CaNi2Cd (R-3m)

This crystal was derived from BaRh2Zn (R-3m) by replacing Zn by Cd, then replacing Rh by Ni, then replacing Ba by Ca.

The geometry is from r2SCAN (our DFT code, 500 eV cutoff) under symmetry constraints. Values from the hybrid HSE06 (our DFT code), PBEsol (our DFT code) and the machine-learned potential MACE-MPA-0 follow a separate relaxation.

Computing times, on virtual CPUs of a shared AMD EPYC server
Method | k-points | One run
r2SCAN (our DFT code) | 9×9×9 | 35 s on 1 CPU
PBEsol (our DFT code) | 9×9×9 | 27 s on 1 CPU
TM (VASP) | 9×9×9 | not given
r2SCAN+rVV10 (our DFT code) | 9×9×9 | 20 s on 1 CPU
HSE06 (our DFT code) | 7×7×7 | 48 s on 2 CPUs
MACE-MPA-0 | n/a | under 1 s on 1 CPU
PBEsol+DMFT (w2dynamics) | 12×12×12 | not given
One run is the wall time to compute the 4-atom cell from scratch, at fixed geometry with those k-points, plus any analysis of its bands, orbitals and charges, which differs between methods. DMFT's k-points and times are for primitive cells, which can have fewer atoms, and one run covers its bands and all the iterations of its loop.

The properties listed below are for a state with no moment on Ni. HSE06 tends to make a metal's bands too wide and its moments too large, so a GGA is often nearer to measurement. The density of states is a broadened average over interpolated bands, and can be 20% or more from the value at the Fermi level itself.

The crystal is trigonal (R-3m). Its primitive cell in JSON:
{"lattice_angstrom": [[2.1757, 3.7683, 0.0], [-2.1757, 3.7683, 0.0], [0.0, -2.5122, 4.7844]], "species": ["Cd", "Ni", "Ni", "Ca"], "fractional": [[0.5, 0.5, 0.5], [0.1871, 0.1871, 0.5612], [0.8129, 0.8129, 0.4388], [0.0, 0.0, 0.0]]}

At 0 K, r2SCAN finds no imaginary vibration at the zone centre.

Property | Method and value
Formation energy (eV/atom) | r2SCAN gives −0.034, HSE06 gives −0.037, PBEsol gives −0.052, MACE-MPA-0 gives −0.063
Volume per atom (Å³) | r2SCAN gives 19.61, HSE06 gives 19.62, PBEsol gives 19.11, MACE-MPA-0 gives 20.17
Bulk modulus (GPa) | HSE06 gives 56, PBEsol gives 62, MACE-MPA-0 gives 51
Density of states at E_F (states/eV per atom) | r2SCAN gives 0.52, HSE06 gives 0.33, PBEsol gives 0.53
Shear modulus (GPa) | PBEsol gives 27, MACE-MPA-0 gives 20
Debye temperature from elasticity (K) | PBEsol gives 267, MACE-MPA-0 gives 230

It has no band gap in r2SCAN. It has none in HSE06 either. Dynamical mean-field theory (PBEsol+DMFT in w2dynamics; U = 8.5 eV and J = 0.93 eV on Ni d) describes the paramagnet at 600 K. Such results depend on U and J. The paramagnet is a Fermi liquid. It has a mass enhancement of 1.4 and no large unscreened d moment.